Relaxed structures: Li8SiGeO8

A uniaxial stress strained Li8SiGeO8 along [010]. Positive strain is tensile. Indices refer to the conventional cell of the ordered crystal (Amm2). The atoms and the rest of the lattice relaxed, so that the only stress is the imposed one.

Li8SiGeO8 (Amm2), -0.5% uniaxial strain along [010], relaxed in PBE (VASP):
{"group": "Amm2", "cell": {"a": 6.031, "b": 7.697, "c": 7.38}, "sites": [["Ge", "2b", 0.5, 0, 0.6627], ["Li", "4d", 0, 0.149, 0.7225], ["Li", "4e", 0.5, 0.1477, 0.2738], ["Li", "8f", 0.2435, 0.1631, 0.001], ["O", "4c", 0.2286, 0, 0.2084], ["O", "4c", 0.254, 0, 0.7988], ["O", "4d", 0, 0.1823, 0.4559], ["O", "4e", 0.5, 0.1983, 0.5389], ["Si", "2a", 0, 0, 0.3366]]}

Li8SiGeO8 (Amm2), +0.5% uniaxial strain along [010], relaxed in PBE (VASP):
{"group": "Amm2", "cell": {"a": 6.016, "b": 7.774, "c": 7.365}, "sites": [["Ge", "2b", 0.5, 0, 0.6631], ["Li", "4d", 0, 0.148, 0.722], ["Li", "4e", 0.5, 0.1471, 0.2741], ["Li", "8f", 0.2435, 0.1632, 0.001], ["O", "4c", 0.2293, 0, 0.2079], ["O", "4c", 0.2534, 0, 0.7995], ["O", "4d", 0, 0.1813, 0.455], ["O", "4e", 0.5, 0.1973, 0.54], ["Si", "2a", 0, 0, 0.3361]]}

Li8SiGeO8 (Amm2), +1% uniaxial strain along [010], relaxed in PBE (VASP):
{"group": "Amm2", "cell": {"a": 6.008, "b": 7.813, "c": 7.358}, "sites": [["Ge", "2b", 0.5, 0, 0.6632], ["Li", "4d", 0, 0.1475, 0.7217], ["Li", "4e", 0.5, 0.1467, 0.2743], ["Li", "8f", 0.2435, 0.1633, 0.001], ["O", "4c", 0.2297, 0, 0.2076], ["O", "4c", 0.2531, 0, 0.7998], ["O", "4d", 0, 0.1808, 0.4546], ["O", "4e", 0.5, 0.1968, 0.5405], ["Si", "2a", 0, 0, 0.3359]]}

Li8SiGeO8 (Amm2), +1% uniaxial strain along [010], other dimensions held, relaxed in PBE (VASP):
{"group": "Amm2", "cell": {"a": 6.023, "b": 7.813, "c": 7.372}, "sites": [["Ge", "2b", 0.5, 0, 0.6634], ["Li", "4d", 0, 0.1475, 0.7216], ["Li", "4e", 0.5, 0.1468, 0.2744], ["Li", "8f", 0.2436, 0.1634, 0.001], ["O", "4c", 0.2292, 0, 0.2077], ["O", "4c", 0.2534, 0, 0.7996], ["O", "4d", 0, 0.1807, 0.4545], ["O", "4e", 0.5, 0.1968, 0.5407], ["Si", "2a", 0, 0, 0.3358]]}
